Relaxed structures: Au2PdSn

In Au2PdSn, every Pd atom was replaced by Mn, Co, Ag or Pt. Each began in the structure of Au2PdSn, and the atoms and the lattice relaxed within its symmetry.

Au2PdSn (Fm-3m), unstable to distortion according to a learned potential, relaxed in PBEsol (VASP):
{"group": "Fm-3m", "cell": {"a": 6.54}, "sites": [["Au", "8c", 0.25, 0.25, 0.25], ["Pd", "4b", 0, 0, 0.5], ["Sn", "4a", 0, 0, 0]]}

Au2CoSn (Fm-3m), held on the lattice of Au2PdSn, spin-polarized, relaxed in PBEsol (VASP):
{"group": "Fm-3m", "cell": {"a": 6.54}, "sites": [["Au", "8c", 0.25, 0.25, 0.25], ["Co", "4b", 0, 0, 0.5], ["Sn", "4a", 0, 0, 0]]}
